Relaxed structures: InGa2AlP4

One point defect at a time was put into InGa2AlP4: P vacancy (site 2 of 8); Al-on-P antisite (site 3 of 8); Al-on-Ga antisite (site 3 of 4). The perfect cell has 48 atoms. Its lattice was held, and the atoms relaxed.

InGa2AlP4 (R3m), relaxed in PBEsol:
{"group": "R3m", "cell": {"a": 3.926, "c": 77.228}, "sites": [["Al", "3a", 0, 0, 0.2519], ["Al", "3a", 0, 0, 0.373], ["Ga", "3a", 0, 0, 0.6257], ["Ga", "3a", 0, 0, 0.7468], ["Ga", "3a", 0, 0, 0.8782], ["Ga", "3a", 0, 0, 0.9993], ["In", "3a", 0, 0, 0.1233], ["In", "3a", 0, 0, 0.5022], ["P", "3a", 0, 0, 0.0299], ["P", "3a", 0, 0, 0.1559], ["P", "3a", 0, 0, 0.2826], ["P", "3a", 0, 0, 0.4037], ["P", "3a", 0, 0, 0.535], ["P", "3a", 0, 0, 0.6562], ["P", "3a", 0, 0, 0.7772], ["P", "3a", 0, 0, 0.9088]]}

A neutral P vacancy (site 2 of 8) in InGa2AlP4 (R3m), 48-atom cell, spin-polarized, relaxed in PBEsol:
47
Lattice="-5.8891 -3.4001 0 0 -6.8001 0 1.963 1.1334 25.7426" pbc="T T T"
Ga -3.895 -6.819 0.044
Ga -1.964 -3.364 0.044
Ga -0.033 -0.019 0.046
P -3.878 -6.831 2.425
P -1.966 -3.343 2.425
P -0.055 -0.031 2.428
Al -3.928 -4.535 3.079
Al -0.003 -4.534 3.079
Al -1.969 -1.137 3.458
P -3.925 -4.532 5.421
P 0.002 -4.533 5.421
Ga -1.961 -5.767 6.048
Ga -3.821 -2.206 6.035
Ga -0.086 -2.215 6.048
P -1.963 -5.696 8.406
P -3.9 -2.251 8.397
P -0.025 -2.252 8.406
In -3.934 -6.798 9.43
In -1.965 -3.408 9.43
In 0.011 0.006 9.429
P -3.935 -6.795 11.97
P -1.963 -3.41 11.97
P 0.009 0.005 11.97
In -3.926 -4.534 12.998
In 0 -4.533 12.998
In -1.963 -1.133 12.971
P -1.964 -1.134 15.535
P -3.926 -4.534 15.551
P 0 -4.533 15.551
Ga -1.962 -5.67 16.323
Ga -3.925 -2.266 16.323
Ga -0.003 -2.264 16.323
P -1.962 -5.669 18.704
P -3.927 -2.267 18.704
P -0.001 -2.265 18.704
Al -3.927 -6.8 19.476
Al -1.963 -3.401 19.476
Al 0 0 19.487
P -3.926 -6.8 21.857
P -1.963 -3.4 21.857
P 0 0 21.873
Ga -3.921 -4.537 22.641
Ga 0 -4.527 22.641
Ga -1.969 -1.137 22.64
P -3.909 -4.544 25.013
P 0 -4.514 25.013
P -1.981 -1.144 25.012

A neutral Al-on-P antisite (site 3 of 8) in InGa2AlP4 (R3m), 48-atom cell, relaxed in PBEsol:
48
Lattice="-5.8891 -3.4001 0 0 -6.8001 0 1.963 1.1334 25.7426" pbc="T T T"
P -3.927 -6.821 2.253
P -1.981 -3.39 2.253
P 0.017 0.01 2.254
Al -3.926 -4.563 2.989
Al -0.026 -4.519 2.989
Al -1.939 -1.119 2.989
P -3.927 -4.575 5.341
P -0.036 -4.513 5.341
P -1.93 -1.114 5.341
Ga -3.929 -2.268 5.929
Ga -1.964 -5.668 6.162
Ga -0.001 -2.267 6.162
Al -3.922 -2.265 8.3
P -1.961 -5.672 8.56
P -0.004 -2.262 8.56
In -3.932 -6.842 9.639
In -2.002 -3.384 9.639
In 0.038 0.022 9.643
P -3.925 -6.774 12.138
P -1.94 -3.412 12.138
P -0.018 -0.01 12.141
In -3.923 -4.511 13.129
In 0.021 -4.542 13.129
In -1.981 -1.144 13.124
P -3.925 -4.528 15.65
P 0.005 -4.535 15.65
P -1.966 -1.135 15.646
Ga -1.962 -5.667 16.384
Ga -3.925 -2.266 16.399
Ga 0 -2.266 16.384
P -1.963 -5.668 18.736
P -3.925 -2.266 18.747
P -0.001 -2.266 18.736
Al -3.927 -6.797 19.476
Al -1.961 -3.402 19.476
Al 0 0 19.476
P -3.928 -6.798 21.826
P -1.962 -3.403 21.826
P 0.002 0.001 21.826
Ga -3.926 -4.533 22.572
Ga 0.001 -4.534 22.572
Ga -1.963 -1.133 22.557
P -3.926 -4.533 24.914
P 0 -4.534 24.914
P -1.964 -1.134 24.894
Ga -1.963 -5.675 25.646
Ga -3.92 -2.263 25.647
Ga -0.007 -2.263 25.646

A neutral Al-on-Ga antisite (site 3 of 4) in InGa2AlP4 (R3m), 48-atom cell, relaxed in PBEsol:
48
Lattice="-5.8891 -3.4001 0 0 -6.8001 0 1.963 1.1334 25.7426" pbc="T T T"
P -3.926 -6.8 2.313
P -1.963 -3.4 2.313
P 0 0 2.314
Al -3.926 -4.533 3.068
Al 0 -4.533 3.068
Al -1.963 -1.133 3.068
P -3.926 -4.534 5.435
P 0 -4.533 5.435
P -1.963 -1.133 5.435
Ga -1.963 -5.667 6.19
Ga -3.926 -2.267 6.19
Ga 0 -2.267 6.19
P -1.963 -5.667 8.534
P -3.926 -2.267 8.533
P 0 -2.267 8.534
In -3.926 -6.8 9.522
In -1.963 -3.4 9.522
In 0 0 9.522
P -3.926 -6.802 12.042
P -1.964 -3.399 12.042
P 0.001 0.001 12.042
In -3.926 -4.536 13.04
In -0.002 -4.532 13.04
In -1.961 -1.132 13.04
P -3.926 -4.538 15.578
P -0.004 -4.531 15.578
P -1.959 -1.131 15.578
Ga -1.963 -5.667 16.335
Al -3.926 -2.267 16.333
Ga 0 -2.267 16.335
P -1.963 -5.667 18.702
P -3.926 -2.267 18.702
P 0 -2.267 18.702
Al -3.926 -6.8 19.457
Al -1.963 -3.4 19.457
Al -0.001 0 19.457
P -3.926 -6.799 21.823
P -1.962 -3.401 21.823
P -0.001 0 21.823
Ga -3.926 -4.533 22.581
Ga 0 -4.534 22.581
Ga -1.963 -1.134 22.581
P -3.926 -4.533 24.937
P 0 -4.534 24.937
P -1.963 -1.133 24.937
Ga -1.963 -5.667 25.691
Ga -3.926 -2.267 25.692
Ga 0 -2.267 25.691
